CaIr2SiGe (P4/nmm)

The starting structure is a calculated one from the Open Quantum Materials Database.

How was it computed?
Structure relaxed by r2SCAN in our DFT code. Also run on that structure: the hybrid HSE06 (our DFT code). Relaxed separately: PBEsol (our DFT code) and the machine-learned potential MACE-MPA-0.

Computing times, on virtual CPUs of a shared AMD EPYC server
Method | k-points | One run
r2SCAN (our DFT code) | 8×8×3 | 47 s on 1 CPU
r2SCAN (VASP) | 8×8×3 | not given
PBEsol (our DFT code) | 8×8×3 | 25 s on 1 CPU
r2SCAN-L (VASP) | 8×8×3 | not given
r2SCAN+D3(BJ)-ATM (our DFT code) | 8×8×3 | 25 s on 1 CPU
HSE06 (our DFT code) | 8×8×3 | 44 s on 6 CPUs
MACE-MPA-0 | n/a | under 1 s on 1 CPU
One run is the wall time to compute the 10-atom cell from scratch, at fixed geometry with those k-points, plus any analysis of its bands, orbitals and charges, which differs between methods.

HSE06 tends to make a metal's bands too wide and its moments too large, so a GGA is often nearer to measurement. The density of states is a broadened average over interpolated bands, and can be 20% or more from the value at the Fermi level itself.

Where are the atoms?
The crystal is tetragonal (P4/nmm). Its primitive cell in POSCAR format:
CaIr2SiGe
1.0
4.1715 0 0
0 4.1715 0
0 0 9.9177
Si Ca Ge Ir
2 2 2 4
Direct
0.5 0 0.8762
0 0.5 0.1238
0.5 0 0.2492
0 0.5 0.7508
0 0 0.5
0.5 0.5 0.5
0 0 0
0.5 0.5 0
0.5 0 0.6372
0 0.5 0.3628

What does the calculation predict?
Property | r2SCAN | HSE06 | PBEsol | MACE-MPA-0
Formation energy (eV/atom) | −0.844 | n/a | −0.784 | −0.784
Volume per atom (Å³) | 17.26 | n/a | 17.06 | 17.62
Bulk modulus (GPa) | n/a | n/a | 160 | 142
Density of states at E_F (states/eV per atom) | 0.45 | 0.37 | 0.48 | n/a
Shear modulus (GPa) | n/a | n/a | 47 | 43
Debye temperature from elasticity (K) | n/a | n/a | 278 | 267
Highest phonon at Γ (cm⁻¹) | n/a | n/a | 450 | 384

It has no band gap in r2SCAN. It has none in HSE06 either.

What is known of its stability?
At 0 K, PBEsol finds no imaginary vibration at the zone centre.